Computed properties of Pd2Au2Zn (I4/mmm)

This crystal was built from Pd2Au2Al (I4/mmm) by replacing Al by Zn.

We optimised the atoms and lattice with plane-wave r2SCAN, keeping the symmetry. For comparison we relaxed it with PBEsol.

Computing times, on virtual CPUs of a shared Intel Xeon server
Method | k-points | One run
r2SCAN | 13×13×13 | 2 min on 1 CPU
PBEsol | 13×13×13 | 1.7 min on 1 CPU
r2SCAN+SOC | 13×13×13 | 2.1 min on 4 CPUs
HSE06 | 11×11×11 | 3.7 min on 12 CPUs
One run is the wall time to compute the 5-atom cell from scratch, at fixed geometry with those k-points, plus any analysis of its bands, orbitals and charges, which differs between methods.

The plasma energy is the unscreened one, from the bands' slopes on the Fermi surface, which was sampled on a fine grid of its own, and not on the k-mesh. It is not the plasmon's energy, which is shifted by transitions between bands. Among metals that have been measured, Drude fits to optical data mostly come within 10% of such values for simple and noble metals. They are up to about 40% lower for transition metals and their compounds, and lower still for strongly correlated ones. The mean over directions is a root mean square. Spin-orbit coupling can matter with Au: in tests on metals with 5d elements, it lowered the plasma energy by 5% typically and 17% at most. The resistivity is only the part that phonons cause in a perfect, ordered crystal, by the Boltzmann equation with harmonic phonons and no thermal expansion. In tests, half of 74 compounds measured 1.1 to 2 times r2SCAN's value, or 1.2 to 2.1 times PBEsol's, in part from their defects. A quarter measured more, carbides often several times as much, and a few about a third less than was computed. Spin-orbit coupling is left out, and can matter with Au: in tests with Ta, W, Re, Ir and Pt, leaving it out put the resistivity 4 to 36% low. The mean over directions is the inverse of the mean conductivity, and is near a polycrystal's value.

{"space_group": "I4/mmm (No. 139)", "abc_angstrom": [2.943, 2.943, 17.954], "angles": [90, 90, 90], "sites": [["Zn", "2a", 0, 0, 0], ["Pd", "4e", 0, 0, 0.4141], ["Au", "4e", 0, 0, 0.194]]}

At 0 K, r2SCAN finds no imaginary vibration in a supercell of 625 atoms.

Property | Method and value
Formation energy (eV/atom) | r2SCAN gives −0.329, PBEsol gives −0.305
Volume per atom (Å³) | r2SCAN gives 15.55, PBEsol gives 15.16
Resistivity from phonons at 300 K (mean over directions), in μΩ cm | r2SCAN gives 3.20, PBEsol gives 2.84
Drude plasma energy (mean over directions), in eV | r2SCAN gives 6.84, PBEsol gives 6.82

It has no band gap in r2SCAN. It has none in HSE06 either.